Relaxed structures: BaTiO3

In BaTiO3, every Ba atom was replaced by Ca or Sr. Each began in the structure of BaTiO3, and the atoms and the lattice relaxed within its symmetry.

BaTiO3 (P4mm), relaxed in rev-vdW-DF2 (CP2K):
{"group": "P4mm", "cell": {"a": 3.999, "c": 4.139}, "sites": [["Ba", "1b", 0.5, 0.5, 0.5832], ["O", "1a", 0, 0, 0.5468], ["O", "2c", 0, 0.5, 0.0634], ["Ti", "1a", 0, 0, 0.1032]]}

CaTiO3 (P4mm), unstable to distortion according to a learned potential, relaxed in PBEsol (ABINIT):
{"group": "P4mm", "cell": {"a": 3.801, "c": 4.021}, "sites": [["Ca", "1b", 0.5, 0.5, 0.6604], ["O", "1a", 0, 0, 0.5465], ["O", "2c", 0, 0.5, 0.0259], ["Ti", "1a", 0, 0, 0.1013]]}

CaTiO3 (P4mm), unstable to distortion according to a learned potential, relaxed in LDA (Quantum ESPRESSO):
{"group": "P4mm", "cell": {"a": 3.771, "c": 3.943}, "sites": [["Ca", "1b", 0.5, 0.5, 0.6552], ["O", "1a", 0, 0, 0.5518], ["O", "2c", 0, 0.5, 0.0274], ["Ti", "1a", 0, 0, 0.0982]]}

CaTiO3 (P4mm), unstable to distortion according to a learned potential, relaxed in rev-vdW-DF2 (CP2K):
{"group": "P4mm", "cell": {"a": 3.844, "c": 3.997}, "sites": [["Ca", "1b", 0.5, 0.5, 0.6409], ["O", "1a", 0, 0, 0.5522], ["O", "2c", 0, 0.5, 0.0343], ["Ti", "1a", 0, 0, 0.0985]]}

SrTiO3 (P4mm), relaxed in PBEsol (ABINIT):
{"group": "P4mm", "cell": {"a": 3.886, "c": 3.899}, "sites": [["O", "1a", 0, 0, 0.5665], ["O", "2c", 0, 0.5, 0.0651], ["Sr", "1b", 0.5, 0.5, 0.5807], ["Ti", "1a", 0, 0, 0.0826]]}

SrTiO3 (P4mm), relaxed in rev-vdW-DF2 (CP2K):
{"group": "P4mm", "cell": {"a": 3.926, "c": 3.934}, "sites": [["O", "1a", 0, 0, 0.5676], ["O", "2c", 0, 0.5, 0.0674], ["Sr", "1b", 0.5, 0.5, 0.5771], ["Ti", "1a", 0, 0, 0.0805]]}

SrTiO3 (P4mm), held on the lattice of BaTiO3, relaxed in PBEsol (ABINIT):
{"group": "P4mm", "cell": {"a": 3.957, "c": 4.052}, "sites": [["O", "1a", 0, 0, 0.5486], ["O", "2c", 0, 0.5, 0.0514], ["Sr", "1b", 0.5, 0.5, 0.6091], ["Ti", "1a", 0, 0, 0.0995]]}

SrTiO3 (P4mm), held on the lattice of BaTiO3, relaxed in LDA (Quantum ESPRESSO):
{"group": "P4mm", "cell": {"a": 3.929, "c": 3.978}, "sites": [["O", "1a", 0, 0, 0.5554], ["O", "2c", 0, 0.5, 0.0553], ["Sr", "1b", 0.5, 0.5, 0.6001], ["Ti", "1a", 0, 0, 0.094]]}

SrTiO3 (P4mm), held on the lattice of BaTiO3, relaxed in rev-vdW-DF2 (CP2K):
{"group": "P4mm", "cell": {"a": 3.999, "c": 4.14}, "sites": [["O", "1a", 0, 0, 0.545], ["O", "2c", 0, 0.5, 0.0525], ["Sr", "1b", 0.5, 0.5, 0.6061], ["Ti", "1a", 0, 0, 0.1039]]}
